Tetragonal Sc5YN6 from first principles

This crystal was modelled from Sc5InN6 (P4/mmm; itself made from ScN by substitution) by replacing In by Y.

Method
We optimised the atoms and lattice with plane-wave PBEsol in VASP, keeping the symmetry. We then ran the hybrid PBE0 (VASP) on the result. For comparison we relaxed it with the machine-learned potential PET-OMat-S+D3(BJ) and r2SCAN (VASP).

Computing times, on virtual CPUs of a shared server
Method | k-points | One run
PBEsol (VASP) | 7×7×2 | 2 min on 1 CPU
r2SCAN (VASP) | 7×7×2 | 3.8 min on 1 CPU
PBE0 (VASP) | 4×4×1 | 9.4 min on 2 CPUs
PET-OMat-S+D3(BJ) | n/a | under 1 s on 1 CPU
One run is the wall time to compute the 12-atom cell from scratch, at fixed geometry with those k-points, plus any analysis of its bands, orbitals and charges, which differs between methods.

Structure
Tetragonal, P4/mmm (No. 123), with a = 3.221 Å, c = 13.602 Å
N 1a (0, 0, 0), 2h (1/2, 1/2, 0.1755), 2g (0, 0, 0.3367), 1d (1/2, 1/2, 1/2)
Sc 2g (0, 0, 0.1751), 2h (1/2, 1/2, 0.3372), 1b (0, 0, 1/2)
Y 1c (1/2, 1/2, 0)

Y has 6 N at 2.28 to 2.39 Å; Sc has 6 N at 2.20 to 2.38 Å.

Properties
Property | PBEsol | PBE0 | PET-OMat-S+D3(BJ) | r2SCAN
Band gap (eV) | 0.00 | 1.53 | n/a | 0.32
Formation energy (eV/atom) | −2.015 | n/a | −2.061 | n/a
Volume per atom (Å³) | 11.76 | n/a | 11.80 | 12.06
Bulk modulus (GPa) | 200 | n/a | 192 | n/a
Shear modulus (GPa) | 153 | n/a | 151 | n/a
Debye temperature from elasticity (K) | 827 | n/a | 821 | n/a
Highest TO phonon at Γ (cm⁻¹) | 609 | n/a | 636 | 670

It has no band gap in PBEsol.

Stability
At 0 K, PBEsol finds no imaginary vibration at the zone centre.